Relaxed structures: FeAl

In FeAl, one Al atom in 16 was replaced by Mn or Cu. All runs used one cell of 32 atoms, in which the atoms and the lattice relaxed.

Mn substituting for Al in FeAl (Pm-3m), 1 in 16, spin-polarized, relaxed in PBEsol:
{"group": "Fm-3m", "cell": {"a": 11.356}, "sites": [["Al", "4a", 0, 0, 0], ["Al", "8c", 0.25, 0.25, 0.25], ["Al", "24d", 0, 0.25, 0.25], ["Al", "24e", 0, 0, 0.251], ["Fe", "32f", 0.1235, 0.1235, 0.3765], ["Fe", "32f", 0.1249, 0.1249, 0.1249], ["Mn", "4b", 0, 0, 0.5]]}

Mn substituting for Al in FeAl (Pm-3m), 1 in 16, spin-polarized, relaxed in r2SCAN (doubtful):
{"group": "Fm-3m", "cell": {"a": 11.537}, "sites": [["Al", "4a", 0, 0, 0], ["Al", "8c", 0.25, 0.25, 0.25], ["Al", "24d", 0, 0.25, 0.25], ["Al", "24e", 0, 0, 0.2375], ["Fe", "32f", 0.121, 0.121, 0.379], ["Fe", "32f", 0.1276, 0.1276, 0.1276], ["Mn", "4b", 0, 0, 0.5]]}

Cu substituting for Al in FeAl (Pm-3m), 1 in 16, spin-polarized, relaxed in PBEsol:
{"group": "Fm-3m", "cell": {"a": 11.374}, "sites": [["Al", "4a", 0, 0, 0], ["Al", "8c", 0.25, 0.25, 0.25], ["Al", "24d", 0, 0.25, 0.25], ["Al", "24e", 0, 0, 0.2459], ["Cu", "4b", 0, 0, 0.5], ["Fe", "32f", 0.1223, 0.1223, 0.3777], ["Fe", "32f", 0.1263, 0.1263, 0.1263]]}

Cu substituting for Al in FeAl (Pm-3m), 1 in 16, spin-polarized, relaxed in r2SCAN (doubtful):
{"group": "Fm-3m", "cell": {"a": 11.53}, "sites": [["Al", "4a", 0, 0, 0], ["Al", "8c", 0.25, 0.25, 0.25], ["Al", "24d", 0, 0.25, 0.25], ["Al", "24e", 0, 0, 0.2367], ["Cu", "4b", 0, 0, 0.5], ["Fe", "32f", 0.119, 0.119, 0.381], ["Fe", "32f", 0.128, 0.128, 0.128]]}
